Relaxed structures from a DFT study of β-Ga2O3 (C2/m) with In on 1.67% of the Ga sites (6.3×10²⁰ cm⁻³); periodic array of neutral dopants, site beside 6 O, at the undoped r2SCAN lattice

They can include metastable forms, forms that only their symmetry keeps from distorting, and reference structures, such as a clean host or a free molecule. Many lattices were held, and may come from another functional.

A doped cell (59 Ga, 1 In and 90 O atoms), relaxed in r2SCAN on the undoped crystal's lattice:
150
Lattice="7.5168 7.5993 -5.6385 7.5168 -7.5993 -5.6385 -10.8679 0 -5.6456" pbc="T T T"
Ga 4.864 -0.002 -15.253
O 1.588 -0.003 -14.717
O 5.339 -0.004 -13.483
Ga 2.06 3.032 -12.951
Ga 2.065 -3.037 -12.946
Ga 2.065 -0.003 -12.946
O 3.067 -1.52 -12.663
O 9.201 -0.003 -12.659
O 3.061 1.516 -12.663
Ga -1.141 -3.036 -12.329
Ga 4.973 -1.52 -12.326
Ga -1.141 -0.004 -12.329
Ga 11.111 -0.001 -12.333
Ga 4.97 1.515 -12.328
Ga -1.135 3.027 -12.316
O 0.741 -3.037 -11.632
O 6.868 -1.52 -11.634
O 0.741 -0.003 -11.632
O 12.995 -0.002 -11.618
O 6.87 1.501 -11.635
O 0.742 3.031 -11.625
O -1.313 -4.555 -10.927
O 4.808 -3.034 -10.931
O -1.314 -1.52 -10.932
O 10.94 -1.52 -10.935
O 4.808 -0.006 -10.931
O -1.313 1.515 -10.927
O 10.941 1.516 -10.927
O 4.799 3.022 -10.935
O -1.323 4.564 -10.926
Ga 0.574 -4.558 -10.231
Ga 6.703 -3.026 -10.239
Ga 0.573 -1.52 -10.238
Ga 12.821 -1.52 -10.226
Ga 6.703 -0.014 -10.239
Ga 0.574 1.518 -10.231
Ga 12.821 1.518 -10.23
Ga 6.705 2.992 -10.239
Ga 0.56 4.556 -10.232
O -3.655 -6.086 -9.907
O 2.479 -4.556 -9.899
O -3.642 -3.039 -9.91
O 8.614 -3.035 -9.903
O 2.478 -1.52 -9.9
O -3.642 -0.001 -9.91
O 8.614 -0.004 -9.903
O 2.479 1.517 -9.899
O -3.655 3.046 -9.907
O 8.625 3.043 -9.89
O 2.463 4.544 -9.9
O -3.65 6.079 -9.921
Ga 3.482 -6.075 -9.617
Ga -2.653 -4.567 -9.629
Ga 3.48 -3.038 -9.619
Ga -2.641 -1.52 -9.62
Ga 9.617 -1.52 -9.616
Ga 3.48 -0.001 -9.619
Ga -2.653 1.527 -9.629
Ga 9.614 1.513 -9.613
Ga 3.482 3.036 -9.617
Ga -2.653 4.561 -9.614
Ga 3.427 6.079 -9.625
O 0.196 -6.076 -9.074
O -5.929 -4.558 -9.088
O 6.343 -4.528 -9.076
O 0.208 -3.038 -9.082
O -5.927 -1.52 -9.092
O 6.335 -1.52 -9.077
O 0.208 -0.002 -9.082
O -5.929 1.518 -9.088
O 6.343 1.488 -9.076
O 0.196 3.036 -9.074
O -5.929 4.562 -9.079
O 0.206 6.079 -9.075
O 6.284 4.414 -9.004
O -2.194 -4.573 -7.856
O -2.194 1.534 -7.856
O 3.957 6.079 -7.862
O 3.944 -6.076 -7.842
O 10.097 -4.553 -7.841
O 3.95 -3.035 -7.846
O -2.167 -1.52 -7.847
O 10.094 -1.52 -7.843
O 3.95 -0.004 -7.846
O 10.097 1.513 -7.841
O 3.944 3.036 -7.842
O 10.117 4.545 -7.813
O -2.177 4.563 -7.844
Ga 0.688 -6.082 -7.306
Ga 6.823 -4.553 -7.306
Ga 0.691 -3.053 -7.316
Ga -5.456 -1.52 -7.314
Ga 6.819 -1.52 -7.307
Ga 0.691 0.013 -7.316
Ga -5.457 1.527 -7.313
Ga 6.823 1.514 -7.306
Ga 0.688 3.042 -7.306
Ga 6.824 4.529 -7.262
Ga 0.683 6.079 -7.304
O 7.808 6.079 -7.061
O 7.833 -6.06 -6.99
O 1.691 -4.566 -7.018
O -4.463 -3.046 -7.042
O 7.821 -3.035 -7.016
O 1.664 -1.52 -6.996
O -4.463 0.006 -7.042
O 7.821 -0.005 -7.016
O 1.691 1.526 -7.018
O -4.456 3.044 -7.024
O 7.833 3.02 -6.99
O 1.685 4.563 -7.02
Ga 3.6 -4.561 -6.69
Ga -2.56 -3.054 -6.707
Ga -8.661 -1.52 -6.689
Ga 3.59 -1.52 -6.687
Ga -2.56 0.014 -6.707
Ga -8.652 1.533 -6.678
Ga 3.6 1.521 -6.69
Ga -2.547 3.045 -6.69
Ga 3.595 4.561 -6.695
O 5.492 -4.566 -5.998
O -0.662 -3.133 -6.036
O -6.775 -1.52 -5.989
O 5.488 -1.52 -5.999
O -0.662 0.093 -6.036
O -6.774 1.528 -5.987
O 5.492 1.527 -5.998
O -0.647 3.059 -5.996
O 5.478 4.561 -5.98
O 3.45 -3.053 -5.301
O -2.81 -1.52 -5.344
O -8.84 -0.004 -5.287
O 3.45 0.014 -5.301
O -2.717 1.538 -5.297
O 3.424 3.043 -5.289
Ga 5.327 -3.041 -4.604
In -0.802 -1.52 -4.557
Ga -6.956 0.003 -4.594
Ga 5.327 0.001 -4.604
Ga -0.812 1.568 -4.601
Ga 5.304 3.042 -4.591
O -5.054 0.016 -4.261
O 1.109 1.516 -4.252
O 1.244 -1.52 -4.218
Ga 2.168 -3.071 -3.954
Ga 2.168 0.032 -3.954
Ga 2.097 3.047 -3.974
O -1.233 0.146 -3.366
O 2.601 0.015 -2.175
Ga -0.693 0.03 -1.623
